Relaxed structures: Al2PAs

In Al2PAs, one P atom in 12 (site 1 of 3) was replaced by C or N. All runs used one cell of 48 atoms, in which the atoms and the lattice relaxed.

C substituting for P (site 1 of 3) in Al2PAs (P3m1), 1 in 12, relaxed in PBEsol:
{"group": "P3m1", "cell": {"a": 7.796, "c": 19.271}, "sites": [["Al", "1a", 0, 0, 0.1907], ["Al", "1a", 0, 0, 0.6659], ["Al", "1b", "1/3", "2/3", 0.0013], ["Al", "1b", "1/3", "2/3", 0.4982], ["Al", "1c", "2/3", "1/3", 0.3281], ["Al", "1c", "2/3", "1/3", 0.8293], ["Al", "3d", 0.0015, 0.5007, 0.6652], ["Al", "3d", 0.1441, 0.2882, 0.3249], ["Al", "3d", 0.1667, 0.3334, 0.8282], ["Al", "3d", 0.3304, 0.1652, 0.0028], ["Al", "3d", 0.3317, 0.1658, 0.5037], ["Al", "3d", 0.5016, 0.0033, 0.1739], ["As", "1b", "1/3", "2/3", 0.1273], ["As", "1c", "2/3", "1/3", 0.4569], ["As", "1c", "2/3", "1/3", 0.9576], ["As", "3d", 0.1644, 0.3289, 0.4537], ["As", "3d", 0.1666, 0.3332, 0.9551], ["As", "3d", 0.3229, 0.1615, 0.1294], ["C", "1a", 0, 0, 0.2935], ["P", "1a", 0, 0, 0.7886], ["P", "1b", "1/3", "2/3", 0.6224], ["P", "3d", 0.0054, 0.5027, 0.2952], ["P", "3d", 0.3332, 0.1666, 0.6262], ["P", "3d", 0.5, 0, 0.7884]]}

N substituting for P (site 1 of 3) in Al2PAs (P3m1), 1 in 12, relaxed in PBEsol:
{"group": "P3m1", "cell": {"a": 7.814, "c": 19.117}, "sites": [["Al", "1a", 0, 0, 0.1903], ["Al", "1a", 0, 0, 0.6656], ["Al", "1b", "1/3", "2/3", 0.0008], ["Al", "1b", "1/3", "2/3", 0.4935], ["Al", "1c", "2/3", "1/3", 0.3296], ["Al", "1c", "2/3", "1/3", 0.8302], ["Al", "3d", 0.0022, 0.5011, 0.6643], ["Al", "3d", 0.1455, 0.2909, 0.326], ["Al", "3d", 0.1666, 0.3333, 0.8283], ["Al", "3d", 0.3284, 0.1642, 0.0033], ["Al", "3d", 0.3334, 0.1667, 0.5029], ["Al", "3d", 0.5009, 0.0018, 0.172], ["As", "1b", "1/3", "2/3", 0.1275], ["As", "1c", "2/3", "1/3", 0.458], ["As", "1c", "2/3", "1/3", 0.9602], ["As", "3d", 0.1624, 0.3249, 0.4538], ["As", "3d", 0.1666, 0.3331, 0.956], ["As", "3d", 0.3224, 0.1612, 0.1318], ["N", "1a", 0, 0, 0.2931], ["P", "1a", 0, 0, 0.7889], ["P", "1b", "1/3", "2/3", 0.6197], ["P", "3d", 0, 0.5, 0.7885], ["P", "3d", 0.0029, 0.5014, 0.2945], ["P", "3d", 0.333, 0.1665, 0.6261]]}
